Relaxed structures: AlIn17As18

A second Al atom was put on In sites at different distances from the first, in Al-doped InAs. All runs used one cell of 36 atoms, in which the atoms and the lattice relaxed.

AlIn17As18 (R3m), relaxed in HSE06:
{"group": "R3m", "cell": {"a": 12.881, "c": 21.137}, "sites": [["Al", "3a", 0, 0, 0.1112], ["As", "3a", 0, 0, 0.32], ["As", "3a", 0, 0, 0.6526], ["As", "3a", 0, 0, 0.993], ["As", "9b", 0.1055, 0.211, 0.1501], ["As", "9b", 0.1105, 0.5553, 0.1526], ["As", "9b", 0.1107, 0.2214, 0.8206], ["As", "18c", 0.0004, 0.3344, 0.9857], ["In", "3a", 0, 0, 0.4448], ["In", "3a", 0, 0, 0.7774], ["In", "9b", 0.1101, 0.2203, 0.2758], ["In", "9b", 0.1101, 0.2203, 0.9461], ["In", "9b", 0.1109, 0.5555, 0.2776], ["In", "18c", 0.002, 0.3348, 0.7777]]}

AlIn17As18 (R3m), relaxed in PBEsol:
{"group": "R3m", "cell": {"a": 12.837, "c": 21.116}, "sites": [["Al", "3a", 0, 0, 0.1112], ["As", "3a", 0, 0, 0.3201], ["As", "3a", 0, 0, 0.6527], ["As", "3a", 0, 0, 0.9931], ["As", "9b", 0.1056, 0.2112, 0.1502], ["As", "9b", 0.1105, 0.5553, 0.1528], ["As", "9b", 0.1107, 0.2214, 0.8208], ["As", "18c", 0.0005, 0.3345, 0.9859], ["In", "3a", 0, 0, 0.4447], ["In", "3a", 0, 0, 0.7772], ["In", "9b", 0.1101, 0.2201, 0.946], ["In", "9b", 0.1101, 0.2203, 0.2755], ["In", "9b", 0.1108, 0.5554, 0.2775], ["In", "18c", 0.0019, 0.3347, 0.7776]]}

AlIn17As18 (R3m), relaxed in r2SCAN:
{"group": "R3m", "cell": {"a": 12.876, "c": 21.154}, "sites": [["Al", "3a", 0, 0, 0.4444], ["As", "3a", 0, 0, 0.3265], ["As", "3a", 0, 0, 0.6533], ["As", "3a", 0, 0, 0.986], ["As", "9b", 0.1053, 0.2106, 0.4834], ["As", "9b", 0.1105, 0.5553, 0.486], ["As", "9b", 0.1107, 0.2214, 0.154], ["As", "18c", 0.0004, 0.3345, 0.3191], ["In", "3a", 0, 0, 0.1107], ["In", "3a", 0, 0, 0.7781], ["In", "9b", 0.1101, 0.2202, 0.2794], ["In", "9b", 0.1101, 0.2202, 0.609], ["In", "9b", 0.1109, 0.5554, 0.6109], ["In", "18c", 0.002, 0.3348, 0.111]]}

AlIn17As18 (R3m), relaxed in r2SCAN+D4:
{"group": "R3m", "cell": {"a": 12.831, "c": 21.082}, "sites": [["Al", "3a", 0, 0, 0.1111], ["As", "3a", 0, 0, 0.32], ["As", "3a", 0, 0, 0.6527], ["As", "3a", 0, 0, 0.9933], ["As", "9b", 0.1053, 0.2106, 0.15], ["As", "9b", 0.1105, 0.5553, 0.1527], ["As", "9b", 0.1107, 0.2214, 0.8207], ["As", "18c", 0.0005, 0.3345, 0.9858], ["In", "3a", 0, 0, 0.4448], ["In", "3a", 0, 0, 0.7774], ["In", "9b", 0.1101, 0.2201, 0.9461], ["In", "9b", 0.1101, 0.2202, 0.2756], ["In", "9b", 0.1109, 0.5554, 0.2776], ["In", "18c", 0.0019, 0.3348, 0.7776]]}

AlIn8As9 (Cm), close pair, relaxed in HSE06:
{"group": "Cm", "cell": {"a": 15.865, "b": 12.828, "c": 10.205, "beta": 105.64}, "sites": [["Al", "2a", 0.1139, 0.5, 0.3891], ["Al", "2a", 0.3866, 0.5, 0.4444], ["As", "2a", 0.0062, 0, 0.3269], ["As", "2a", 0.0682, 0, 0.9329], ["As", "2a", 0.1771, 0.5, 0.6392], ["As", "2a", 0.2378, 0.5, 0.2792], ["As", "2a", 0.3472, 0, 0.9861], ["As", "2a", 0.4023, 0, 0.5968], ["As", "4b", 0.02, 0.3425, 0.3224], ["As", "4b", 0.0698, 0.3336, 0.9297], ["As", "4b", 0.1811, 0.1673, 0.6533], ["As", "4b", 0.2356, 0.166, 0.2652], ["As", "4b", 0.3463, 0.3331, 0.9854], ["As", "4b", 0.4028, 0.3409, 0.5881], ["In", "2a", 0.0563, 0.5, 0.7745], ["In", "2a", 0.2223, 0, 0.1108], ["In", "2a", 0.2777, 0, 0.722], ["In", "2a", 0.4433, 0.5, 0.0595], ["In", "4b", 0.0548, 0.1654, 0.7765], ["In", "4b", 0.109, 0.167, 0.3896], ["In", "4b", 0.2223, 0.3352, 0.1152], ["In", "4b", 0.2784, 0.3355, 0.7175], ["In", "4b", 0.391, 0.167, 0.4429], ["In", "4b", 0.4456, 0.1659, 0.0572]]}

AlIn8As9 (Cm), close pair, relaxed in PBEsol:
{"group": "Cm", "cell": {"a": 15.847, "b": 12.78, "c": 10.188, "beta": 105.74}, "sites": [["Al", "2a", 0.1141, 0.5, 0.389], ["Al", "2a", 0.3865, 0.5, 0.4441], ["As", "2a", 0.0061, 0, 0.3271], ["As", "2a", 0.0681, 0, 0.9331], ["As", "2a", 0.177, 0.5, 0.6395], ["As", "2a", 0.2376, 0.5, 0.279], ["As", "2a", 0.3471, 0, 0.9861], ["As", "2a", 0.4022, 0, 0.597], ["As", "4b", 0.0198, 0.3424, 0.3225], ["As", "4b", 0.0696, 0.3336, 0.9299], ["As", "4b", 0.1809, 0.1674, 0.6535], ["As", "4b", 0.2355, 0.1659, 0.2654], ["As", "4b", 0.3461, 0.3332, 0.9854], ["As", "4b", 0.4028, 0.3408, 0.5882], ["In", "2a", 0.0564, 0.5, 0.7743], ["In", "2a", 0.2225, 0, 0.1104], ["In", "2a", 0.2778, 0, 0.7219], ["In", "2a", 0.4437, 0.5, 0.0597], ["In", "4b", 0.0548, 0.1655, 0.7763], ["In", "4b", 0.1091, 0.1668, 0.3895], ["In", "4b", 0.2224, 0.3352, 0.1149], ["In", "4b", 0.2788, 0.3356, 0.7176], ["In", "4b", 0.3911, 0.1669, 0.4426], ["In", "4b", 0.4457, 0.1661, 0.0573]]}

AlIn8As9 (Cm), close pair, relaxed in r2SCAN:
{"group": "Cm", "cell": {"a": 15.872, "b": 12.823, "c": 10.207, "beta": 105.7}, "sites": [["Al", "2a", 0.1141, 0.5, 0.389], ["Al", "2a", 0.3866, 0.5, 0.4443], ["As", "2a", 0.0059, 0, 0.3271], ["As", "2a", 0.0681, 0, 0.9329], ["As", "2a", 0.1769, 0.5, 0.6389], ["As", "2a", 0.2378, 0.5, 0.2797], ["As", "2a", 0.3471, 0, 0.9861], ["As", "2a", 0.4023, 0, 0.5969], ["As", "4b", 0.0201, 0.3428, 0.3226], ["As", "4b", 0.0698, 0.3337, 0.9297], ["As", "4b", 0.181, 0.1674, 0.6534], ["As", "4b", 0.2356, 0.166, 0.2653], ["As", "4b", 0.3462, 0.3331, 0.9854], ["As", "4b", 0.4028, 0.3412, 0.5878], ["In", "2a", 0.0564, 0.5, 0.7745], ["In", "2a", 0.2224, 0, 0.1107], ["In", "2a", 0.2777, 0, 0.722], ["In", "2a", 0.4434, 0.5, 0.0595], ["In", "4b", 0.0548, 0.1654, 0.7764], ["In", "4b", 0.109, 0.1669, 0.3895], ["In", "4b", 0.2223, 0.3353, 0.1153], ["In", "4b", 0.2785, 0.3356, 0.7174], ["In", "4b", 0.3911, 0.167, 0.4428], ["In", "4b", 0.4456, 0.1659, 0.0573]]}

AlIn8As9 (Cm), close pair, relaxed in r2SCAN+D4:
{"group": "Cm", "cell": {"a": 15.819, "b": 12.778, "c": 10.172, "beta": 105.7}, "sites": [["Al", "2a", 0.1141, 0.5, 0.389], ["Al", "2a", 0.3866, 0.5, 0.4442], ["As", "2a", 0.0058, 0, 0.3272], ["As", "2a", 0.0681, 0, 0.9329], ["As", "2a", 0.1769, 0.5, 0.6389], ["As", "2a", 0.2378, 0.5, 0.2798], ["As", "2a", 0.3471, 0, 0.9861], ["As", "2a", 0.4023, 0, 0.597], ["As", "4b", 0.0201, 0.3428, 0.3226], ["As", "4b", 0.0697, 0.3337, 0.9297], ["As", "4b", 0.181, 0.1674, 0.6533], ["As", "4b", 0.2356, 0.166, 0.2653], ["As", "4b", 0.3462, 0.3332, 0.9854], ["As", "4b", 0.4028, 0.3412, 0.5878], ["In", "2a", 0.0564, 0.5, 0.7745], ["In", "2a", 0.2224, 0, 0.1106], ["In", "2a", 0.2777, 0, 0.722], ["In", "2a", 0.4435, 0.5, 0.0596], ["In", "4b", 0.0548, 0.1654, 0.7764], ["In", "4b", 0.1089, 0.1669, 0.3894], ["In", "4b", 0.2223, 0.3353, 0.1153], ["In", "4b", 0.2786, 0.3356, 0.7174], ["In", "4b", 0.3912, 0.167, 0.4428], ["In", "4b", 0.4456, 0.166, 0.0574]]}

AlIn8As9 (Cm), middle pair, relaxed in HSE06:
{"group": "Cm", "cell": {"a": 15.869, "b": 12.826, "c": 10.202, "beta": 105.64}, "sites": [["Al", "2a", 0.0553, 0, 0.6117], ["Al", "2a", 0.4446, 0, 0.8885], ["As", "2a", 0.0891, 0.5, 0.0604], ["As", "2a", 0.154, 0.5, 0.6794], ["As", "2a", 0.2651, 0, 0.4003], ["As", "2a", 0.3266, 0, 0.0067], ["As", "2a", 0.4372, 0.5, 0.7303], ["As", "2a", 0.4889, 0.5, 0.3615], ["As", "4b", 0.0985, 0.1653, 0.0697], ["As", "4b", 0.1466, 0.1587, 0.6772], ["As", "4b", 0.2634, 0.3321, 0.4035], ["As", "4b", 0.3196, 0.3342, 0.0132], ["As", "4b", 0.43, 0.1583, 0.7438], ["As", "4b", 0.4865, 0.1668, 0.3484], ["In", "2a", 0.1098, 0, 0.2264], ["In", "2a", 0.2196, 0.5, 0.9442], ["In", "2a", 0.2804, 0.5, 0.5557], ["In", "2a", 0.3898, 0, 0.2738], ["In", "4b", 0.0542, 0.333, 0.614], ["In", "4b", 0.1102, 0.3339, 0.2201], ["In", "4b", 0.2235, 0.1643, 0.942], ["In", "4b", 0.2762, 0.1641, 0.558], ["In", "4b", 0.3895, 0.334, 0.2797], ["In", "4b", 0.4455, 0.333, 0.8872]]}

AlIn8As9 (Cm), middle pair, relaxed in PBEsol:
{"group": "Cm", "cell": {"a": 15.85, "b": 12.781, "c": 10.184, "beta": 105.75}, "sites": [["Al", "2a", 0.0553, 0.5, 0.1114], ["Al", "2a", 0.4448, 0.5, 0.3884], ["As", "2a", 0.0111, 0, 0.6388], ["As", "2a", 0.0627, 0, 0.2698], ["As", "2a", 0.1733, 0.5, 0.9935], ["As", "2a", 0.2348, 0.5, 0.5999], ["As", "2a", 0.3458, 0, 0.3207], ["As", "2a", 0.4106, 0, 0.9395], ["As", "4b", 0.0133, 0.3333, 0.6516], ["As", "4b", 0.07, 0.3415, 0.2565], ["As", "4b", 0.1803, 0.1657, 0.987], ["As", "4b", 0.2364, 0.1679, 0.5967], ["As", "4b", 0.3532, 0.3411, 0.3229], ["As", "4b", 0.4013, 0.3348, 0.9304], ["In", "2a", 0.1105, 0.5, 0.7264], ["In", "2a", 0.2196, 0, 0.444], ["In", "2a", 0.2807, 0, 0.0556], ["In", "2a", 0.3904, 0.5, 0.7733], ["In", "4b", 0.0546, 0.1669, 0.1127], ["In", "4b", 0.1107, 0.166, 0.7205], ["In", "4b", 0.2239, 0.3358, 0.4418], ["In", "4b", 0.2767, 0.3357, 0.0579], ["In", "4b", 0.3899, 0.1661, 0.7796], ["In", "4b", 0.446, 0.167, 0.3858]]}

AlIn8As9 (Cm), middle pair, relaxed in r2SCAN:
{"group": "Cm", "cell": {"a": 15.877, "b": 12.821, "c": 10.203, "beta": 105.7}, "sites": [["Al", "2a", 0.0552, 0, 0.6117], ["Al", "2a", 0.4445, 0, 0.8886], ["As", "2a", 0.0889, 0.5, 0.0601], ["As", "2a", 0.1541, 0.5, 0.6793], ["As", "2a", 0.2652, 0, 0.4003], ["As", "2a", 0.3268, 0, 0.0064], ["As", "2a", 0.4375, 0.5, 0.7301], ["As", "2a", 0.4891, 0.5, 0.3618], ["As", "4b", 0.0986, 0.1653, 0.0697], ["As", "4b", 0.1465, 0.1585, 0.6771], ["As", "4b", 0.2634, 0.3321, 0.4034], ["As", "4b", 0.3196, 0.3343, 0.0131], ["As", "4b", 0.43, 0.158, 0.744], ["As", "4b", 0.4865, 0.1668, 0.3485], ["In", "2a", 0.1097, 0, 0.2265], ["In", "2a", 0.2194, 0.5, 0.9444], ["In", "2a", 0.2804, 0.5, 0.5558], ["In", "2a", 0.3897, 0, 0.2737], ["In", "4b", 0.0541, 0.333, 0.6142], ["In", "4b", 0.1101, 0.334, 0.2201], ["In", "4b", 0.2234, 0.1642, 0.942], ["In", "4b", 0.2762, 0.1641, 0.5581], ["In", "4b", 0.3895, 0.3341, 0.2797], ["In", "4b", 0.4455, 0.333, 0.8871]]}

AlIn8As9 (Cm), middle pair, relaxed in r2SCAN+D4:
{"group": "Cm", "cell": {"a": 15.823, "b": 12.776, "c": 10.168, "beta": 105.7}, "sites": [["Al", "2a", 0.0555, 0.5, 0.1114], ["Al", "2a", 0.4447, 0.5, 0.3883], ["As", "2a", 0.0109, 0, 0.6381], ["As", "2a", 0.0625, 0, 0.27], ["As", "2a", 0.1732, 0.5, 0.9936], ["As", "2a", 0.2348, 0.5, 0.5997], ["As", "2a", 0.3459, 0, 0.3207], ["As", "2a", 0.4111, 0, 0.9399], ["As", "4b", 0.0134, 0.3333, 0.6515], ["As", "4b", 0.07, 0.342, 0.256], ["As", "4b", 0.1804, 0.1657, 0.987], ["As", "4b", 0.2365, 0.1679, 0.5966], ["As", "4b", 0.3535, 0.3415, 0.323], ["As", "4b", 0.4014, 0.3347, 0.9304], ["In", "2a", 0.1104, 0.5, 0.7263], ["In", "2a", 0.2195, 0, 0.4441], ["In", "2a", 0.2806, 0, 0.0556], ["In", "2a", 0.3903, 0.5, 0.7735], ["In", "4b", 0.0545, 0.1669, 0.1129], ["In", "4b", 0.1105, 0.1659, 0.7204], ["In", "4b", 0.2238, 0.3358, 0.4419], ["In", "4b", 0.2766, 0.3358, 0.0579], ["In", "4b", 0.3899, 0.166, 0.7798], ["In", "4b", 0.4459, 0.1671, 0.3857]]}

AlIn8As9 (R3m), far pair, relaxed in HSE06:
{"group": "R3m", "cell": {"a": 12.827, "c": 21.051}, "sites": [["Al", "3a", 0, 0, 0.4446], ["Al", "3a", 0, 0, 0.7781], ["As", "3a", 0, 0, 0.3264], ["As", "3a", 0, 0, 0.66], ["As", "3a", 0, 0, 0.9865], ["As", "9b", 0.1052, 0.2104, 0.4846], ["As", "9b", 0.1057, 0.2114, 0.8166], ["As", "9b", 0.111, 0.222, 0.1539], ["As", "18c", 0.0011, 0.334, 0.652], ["In", "3a", 0, 0, 0.1112], ["In", "9b", 0.1092, 0.2183, 0.6108], ["In", "9b", 0.1102, 0.2203, 0.2794], ["In", "9b", 0.1102, 0.2205, 0.9423], ["In", "18c", 0.0005, 0.3352, 0.111]]}

AlIn8As9 (R3m), far pair, relaxed in PBEsol:
{"group": "R3m", "cell": {"a": 12.786, "c": 21.036}, "sites": [["Al", "3a", 0, 0, 0.1112], ["Al", "3a", 0, 0, 0.4448], ["As", "3a", 0, 0, 0.3268], ["As", "3a", 0, 0, 0.6533], ["As", "3a", 0, 0, 0.9932], ["As", "9b", 0.1053, 0.2106, 0.1513], ["As", "9b", 0.1058, 0.2117, 0.4833], ["As", "9b", 0.111, 0.2219, 0.8207], ["As", "18c", 0.0012, 0.3341, 0.3188], ["In", "3a", 0, 0, 0.7777], ["In", "9b", 0.1091, 0.2182, 0.2772], ["In", "9b", 0.1101, 0.2203, 0.946], ["In", "9b", 0.1103, 0.2206, 0.6087], ["In", "18c", 0.0004, 0.3351, 0.7776]]}

AlIn8As9 (R3m), far pair, relaxed in r2SCAN:
{"group": "R3m", "cell": {"a": 12.822, "c": 21.066}, "sites": [["Al", "3a", 0, 0, 0.4445], ["Al", "3a", 0, 0, 0.778], ["As", "3a", 0, 0, 0.3267], ["As", "3a", 0, 0, 0.6602], ["As", "3a", 0, 0, 0.9866], ["As", "9b", 0.105, 0.21, 0.4845], ["As", "9b", 0.1055, 0.2111, 0.8165], ["As", "9b", 0.111, 0.2219, 0.154], ["As", "18c", 0.0012, 0.3341, 0.652], ["In", "3a", 0, 0, 0.1112], ["In", "9b", 0.1091, 0.2182, 0.6107], ["In", "9b", 0.1101, 0.2202, 0.2794], ["In", "9b", 0.1102, 0.2205, 0.9422], ["In", "18c", 0.0004, 0.3351, 0.111]]}

AlIn8As9 (R3m), far pair, relaxed in r2SCAN+D4:
{"group": "R3m", "cell": {"a": 12.777, "c": 20.995}, "sites": [["Al", "3a", 0, 0, 0.1112], ["Al", "3a", 0, 0, 0.4446], ["As", "3a", 0, 0, 0.3269], ["As", "3a", 0, 0, 0.6532], ["As", "3a", 0, 0, 0.9934], ["As", "9b", 0.105, 0.21, 0.1512], ["As", "9b", 0.1055, 0.2111, 0.4832], ["As", "9b", 0.111, 0.2219, 0.8207], ["As", "18c", 0.0012, 0.3341, 0.3187], ["In", "3a", 0, 0, 0.7778], ["In", "9b", 0.1091, 0.2182, 0.2773], ["In", "9b", 0.1101, 0.2202, 0.9461], ["In", "9b", 0.1103, 0.2205, 0.6089], ["In", "18c", 0.0004, 0.3351, 0.7777]]}
